Relaxed structures: HfZrSe4

Biaxial strain was applied to HfZrSe4 in the (0001) plane. Positive strain is tensile. The atoms and the rest of the lattice relaxed, so that the only stress is the imposed one.

HfZrSe4 (R-3m), -1% biaxial strain in the (0001) plane, relaxed in PBEsol:
{"group": "R-3m", "cell": {"a": 4.905, "c": 17.993}, "sites": [["Hf", "3b", 0, 0, 0.5], ["Se", "6c", 0, 0, 0.1494], ["Se", "6c", 0, 0, 0.353], ["Zr", "3a", 0, 0, 0]]}

HfZrSe4 (R-3m), -0.5% biaxial strain in the (0001) plane, relaxed in PBEsol:
{"group": "R-3m", "cell": {"a": 4.929, "c": 17.914}, "sites": [["Hf", "3b", 0, 0, 0.5], ["Se", "6c", 0, 0, 0.1498], ["Se", "6c", 0, 0, 0.3525], ["Zr", "3a", 0, 0, 0]]}

HfZrSe4 (R-3m), +0.5% biaxial strain in the (0001) plane, relaxed in PBEsol:
{"group": "R-3m", "cell": {"a": 4.979, "c": 17.791}, "sites": [["Hf", "3b", 0, 0, 0.5], ["Se", "6c", 0, 0, 0.1505], ["Se", "6c", 0, 0, 0.3517], ["Zr", "3a", 0, 0, 0]]}

HfZrSe4 (R-3m), +1% biaxial strain in the (0001) plane, relaxed in PBEsol:
{"group": "R-3m", "cell": {"a": 5.004, "c": 17.742}, "sites": [["Hf", "3b", 0, 0, 0.5], ["Se", "6c", 0, 0, 0.1508], ["Se", "6c", 0, 0, 0.3514], ["Zr", "3a", 0, 0, 0]]}

HfZrSe4 (R-3m), +1% biaxial strain in the (0001) plane, other dimensions held, relaxed in PBEsol:
{"group": "R-3m", "cell": {"a": 5.004, "c": 17.856}, "sites": [["Hf", "3b", 0, 0, 0.5], ["Se", "6c", 0, 0, 0.1501], ["Se", "6c", 0, 0, 0.352], ["Zr", "3a", 0, 0, 0]]}
